Computed properties of In8Sn (I4/mmm)

The starting structure is a calculated one from the Alexandria database (agm003300099).

VASP relaxed the cell in r2SCAN, with PBE PAW potentials (In_d, Sn_d), a 450 eV cutoff, Gaussian smearing of 0.1 eV. A copy was also relaxed with PBEsol (GPAW) and the machine-learned potential PET-OMAD-S.

Computing times, on virtual CPUs of a shared Intel Xeon server
Method | k-points | One run
r2SCAN (VASP) | 7×7×7 | not given
PBEsol (GPAW) | 7×7×7 | 2.8 min on 4 CPUs
MS-B86bl (VASP) | 7×7×7 | not given
PET-OMAD-S | n/a | under 1 s on 1 CPU
One run is the wall time to compute the 9-atom cell from scratch, at fixed geometry with those k-points, plus any analysis of its bands, orbitals and charges, which differs between methods.

The density of states is a broadened average over interpolated bands, and can be 20% or more from the value at the Fermi level itself.

The crystal is tetragonal (I4/mmm). Its primitive cell in POSCAR format:
In8Sn
1.0
-4.8467 4.8467 2.5393
4.8467 -4.8467 2.5393
4.8467 4.8467 -2.5393
In Sn
8 1
Direct
0.333 0.333 0.6661
0.667 0.667 0.3339
0.333 0.667 0
0.667 0.333 0
0 0.334 0.334
0 0.666 0.666
0.334 0 0.334
0.666 0 0.666
0 0 0

At 0 K, PET-OMAD-S finds no imaginary vibration in a supercell of 72 atoms. In r2SCAN it is unstable against its elements.

Property | Method and value
Formation energy (eV/atom) | r2SCAN gives 0.024, PBEsol gives −0.001, PET-OMAD-S gives 0.001
Volume per atom (Å³) | r2SCAN gives 26.51, PBEsol gives 25.40, PET-OMAD-S gives 25.75
Bulk modulus (GPa) | PET-OMAD-S gives 42
Density of states at E_F (states/eV per atom) | r2SCAN gives 0.42, PBEsol gives 0.44

It has no band gap in r2SCAN, and the states at the Fermi level are mainly In p and In s.